Relaxed structures: SiCl3

Shear strain was applied to SiCl3 between [010] and [100]. The strain is the decrease of the right angle between them, in hundredths of a radian. Only the atoms relaxed in the strained cells.

SiCl3 (C2/m), +2.25% shear strain between [010] and [100], relaxed in r2SCAN+D3(BJ) (VASP):
{"group": "P-1", "cell": {"a": 6.127, "b": 6.193, "c": 7.184, "alpha": 71.55, "beta": 81.16, "gamma": 60.94}, "sites": [["Cl", "2i", 0.0027, 0.7376, 0.7472], ["Cl", "2i", 0.307, 0.1129, 0.7774], ["Cl", "2i", 0.3136, 0.5808, 0.224], ["Si", "2i", 0.0007, 0.5492, 0.3302]]}

SiCl3 (C2/m), +2.25% shear strain between [010] and [100], relaxed in rev-vdW-DF2 (VASP):
{"group": "P-1", "cell": {"a": 6.128, "b": 6.198, "c": 7.208, "alpha": 71.5, "beta": 81.13, "gamma": 60.92}, "sites": [["Cl", "2i", 0.0025, 0.7404, 0.7473], ["Cl", "2i", 0.3096, 0.1105, 0.7784], ["Cl", "2i", 0.3161, 0.5807, 0.2229], ["Si", "2i", 0.0007, 0.5489, 0.3299]]}

SiCl3 (C2/m), +2.25% shear strain between [010] and [100], relaxed in LDA (CP2K):
{"group": "P-1", "cell": {"a": 5.93, "b": 5.987, "c": 6.953, "alpha": 71.89, "beta": 81.33, "gamma": 60.98}, "sites": [["Cl", "2i", 0.0019, 0.7475, 0.7531], ["Cl", "2i", 0.316, 0.102, 0.7829], ["Cl", "2i", 0.3252, 0.5805, 0.2199], ["Si", "2i", 0.0014, 0.5491, 0.3269]]}

SiCl3 (C2/m), +4.5% shear strain between [010] and [100], relaxed in r2SCAN+D3(BJ) (VASP):
{"group": "P-1", "cell": {"a": 6.067, "b": 6.194, "c": 7.184, "alpha": 71.54, "beta": 81.43, "gamma": 61.92}, "sites": [["Cl", "2i", 0.005, 0.7369, 0.7469], ["Cl", "2i", 0.303, 0.1167, 0.7787], ["Cl", "2i", 0.3174, 0.5806, 0.2249], ["Si", "2i", 0.0017, 0.5485, 0.3302]]}

SiCl3 (C2/m), +4.5% shear strain between [010] and [100], relaxed in rev-vdW-DF2 (VASP):
{"group": "P-1", "cell": {"a": 6.068, "b": 6.199, "c": 7.208, "alpha": 71.5, "beta": 81.4, "gamma": 61.9}, "sites": [["Cl", "2i", 0.0047, 0.7397, 0.7471], ["Cl", "2i", 0.3057, 0.1143, 0.7796], ["Cl", "2i", 0.32, 0.5805, 0.2237], ["Si", "2i", 0.0017, 0.5483, 0.3299]]}

SiCl3 (C2/m), +4.5% shear strain between [010] and [100], relaxed in LDA (CP2K):
{"group": "P-1", "cell": {"a": 5.872, "b": 5.988, "c": 6.953, "alpha": 71.89, "beta": 81.6, "gamma": 61.96}, "sites": [["Cl", "2i", 0.0037, 0.7471, 0.7528], ["Cl", "2i", 0.3111, 0.1059, 0.7846], ["Cl", "2i", 0.3297, 0.5798, 0.221], ["Si", "2i", 0.0029, 0.5482, 0.3269]]}

SiCl3 (C2/m), +6.75% shear strain between [010] and [100], relaxed in r2SCAN+D3(BJ) (VASP):
{"group": "P-1", "cell": {"a": 6.007, "b": 6.196, "c": 7.185, "alpha": 71.54, "beta": 81.71, "gamma": 62.9}, "sites": [["Cl", "2i", 0.0064, 0.7365, 0.7467], ["Cl", "2i", 0.2975, 0.1203, 0.7808], ["Cl", "2i", 0.3226, 0.5794, 0.2266], ["Si", "2i", 0.0034, 0.5476, 0.3302]]}

SiCl3 (C2/m), +6.75% shear strain between [010] and [100], relaxed in rev-vdW-DF2 (VASP):
{"group": "P-1", "cell": {"a": 6.009, "b": 6.201, "c": 7.208, "alpha": 71.49, "beta": 81.68, "gamma": 62.88}, "sites": [["Cl", "2i", 0.0065, 0.7395, 0.7466], ["Cl", "2i", 0.3005, 0.1181, 0.7816], ["Cl", "2i", 0.3248, 0.5793, 0.2249], ["Si", "2i", 0.0032, 0.5473, 0.33]]}

SiCl3 (C2/m), +6.75% shear strain between [010] and [100], relaxed in LDA (CP2K):
{"group": "P-1", "cell": {"a": 5.814, "b": 5.99, "c": 6.954, "alpha": 71.88, "beta": 81.88, "gamma": 62.94}, "sites": [["Cl", "2i", 0.0056, 0.7466, 0.7524], ["Cl", "2i", 0.3059, 0.1096, 0.7866], ["Cl", "2i", 0.3344, 0.5789, 0.2222], ["Si", "2i", 0.0044, 0.5473, 0.3269]]}
